Relaxed structures: HfTi2N3

One point defect at a time was put into HfTi2N3: N vacancy (next to 4 Hf and 2 Ti); Hf-on-Ti antisite. The perfect cell has 30 atoms. Its lattice was held, and the atoms relaxed.

A neutral N vacancy (next to 4 Hf and 2 Ti) in HfTi2N3 (I4/mmm), 30-atom cell, relaxed in PBEsol (VASP):
{"group": "I4/m", "cell": {"a": 6.842, "c": 12.97}, "sites": [["Hf", "2b", 0, 0, 0.5], ["Hf", "8h", 0.1026, 0.6977, 0], ["N", "4e", 0, 0, 0.3326], ["N", "8h", 0.0991, 0.6977, 0.5], ["N", "16i", 0.1013, 0.7013, 0.1683], ["Ti", "4e", 0, 0, 0.1778], ["Ti", "16i", 0.0971, 0.6971, 0.3265]]}

A neutral Hf-on-Ti antisite in HfTi2N3 (I4/mmm), 30-atom cell, relaxed in PBEsol (VASP):
{"group": "I4", "cell": {"a": 6.842, "c": 12.97}, "sites": [["Hf", "2a", 0, 0, 0.2721], ["Hf", "2a", 0, 0, 0.5997], ["Hf", "8c", 0.1007, 0.6982, 0.0982], ["N", "2a", 0, 0, 0.0983], ["N", "2a", 0, 0, 0.4348], ["N", "2a", 0, 0, 0.7684], ["N", "8c", 0.1002, 0.7003, 0.6003], ["N", "8c", 0.1007, 0.6958, 0.2675], ["N", "8c", 0.1007, 0.7003, 0.9317], ["Ti", "2a", 0, 0, 0.9275], ["Ti", "8c", 0.0954, 0.703, 0.7743], ["Ti", "8c", 0.1021, 0.6961, 0.4276]]}
